Orthorhombic Fe2MnNiB2 from first principles

Fe2MnNiB2 was derived from Fe2CoNiB2 (Fmm2; itself made from FeNiB by substitution) by replacing Co by Mn.

GPAW relaxed the cell in PBE, with GPAW's PBE PAW data sets, plane waves to 650 eV, Gaussian smearing of 0.1 eV. A copy was also relaxed with the machine-learned potential PET-OMat-S.

Computing times, on virtual CPUs of a shared server
Method | k-points | One run
PBE (GPAW) | 11×11×11 | 5.6 min on 8 CPUs
PET-OMat-S | n/a | under 1 s on 1 CPU
One run is the wall time to compute the 6-atom cell from scratch, at fixed geometry with those k-points, plus any analysis of its bands, orbitals and charges, which differs between methods.

The density of states is a broadened average over interpolated bands, and can be 20% or more from the value at the Fermi level itself. The formation energy's elemental references include antiferromagnetic fcc Mn. The spins were started parallel, and another order may lie lower.

The crystal is orthorhombic (Fmm2). Its primitive cell in extended XYZ format, in Å:
6
Lattice="0 3.5831 3.5831 2.1256 0 3.5831 2.1256 3.5831 0" pbc="T T T"
B 3.188 5.375 5.379
B 1.063 1.792 1.796
Fe 2.126 2.398 3.587
Fe 2.126 4.769 3.587
Mn 2.126 3.583 1.188
Ni 2.126 3.583 5.961

Property | PBE | PET-OMat-S
Formation energy (eV/atom) | −0.286 | −0.286
Spin moment per atom (μB) | 0.99 | n/a
Volume per atom (Å³) | 9.10 | 9.14
Bulk modulus (GPa) | n/a | 224
Density of states at E_F (states/eV per atom) | 0.61 | n/a

It has no band gap in PBE, and the states at the Fermi level are mainly Fe d and Mn d.

At 0 K, PET-OMat-S finds no imaginary vibration in a supercell of 48 atoms.